Relaxed structures: GeBiInTe4

Sheets with different numbers of (0001) layers were taken from layered GeBiInTe4, stacked as in the bulk. Indices refer to the conventional cell of the ordered crystal (R3m). Each sheet stands free in vacuum, and its atoms and in-plane lattice relaxed.

GeBiInTe4 (R3m), relaxed in rev-vdW-DF2 (Quantum ESPRESSO):
{"group": "R3m", "cell": {"a": 4.296, "c": 41.222}, "sites": [["Bi", "3a", 0, 0, 0.9981], ["Ge", "3a", 0, 0, 0.5689], ["In", "3a", 0, 0, 0.4299], ["Te", "3a", 0, 0, 0.1327], ["Te", "3a", 0, 0, 0.2871], ["Te", "3a", 0, 0, 0.7148], ["Te", "3a", 0, 0, 0.8685]]}

A sheet of GeBiInTe4 (R3m), 1 layer, relaxed in rev-vdW-DF2 (Quantum ESPRESSO):
7
Lattice="4.2638 0 0 -2.1319 3.6926 0 0 0 23.9128" pbc="T T F"
Te 0 0 6.482
In 0 2.462 7.98
Te 2.132 1.231 9.953
Bi 0 0 12.06
Te 0 2.462 13.881
Ge 2.132 1.231 16.064
Te 0 0 17.46

A sheet of GeBiInTe4 (R3m), 2 layers, relaxed in rev-vdW-DF2 (Quantum ESPRESSO):
14
Lattice="4.2776 0 0 -2.1388 3.7045 0 0 0 37.6001" pbc="T T F"
Te 0 0 6.414
In 0 2.47 7.9
Te 2.139 1.235 9.898
Bi 0 0 11.972
Te 0 2.47 13.806
Ge 2.139 1.235 15.971
Te 0 0 17.367
Te 0 2.47 20.249
In 2.139 1.235 21.755
Te 0 0 23.73
Bi 0 2.47 25.826
Te 2.139 1.235 27.646
Ge 0 0 29.823
Te 0 2.47 31.212
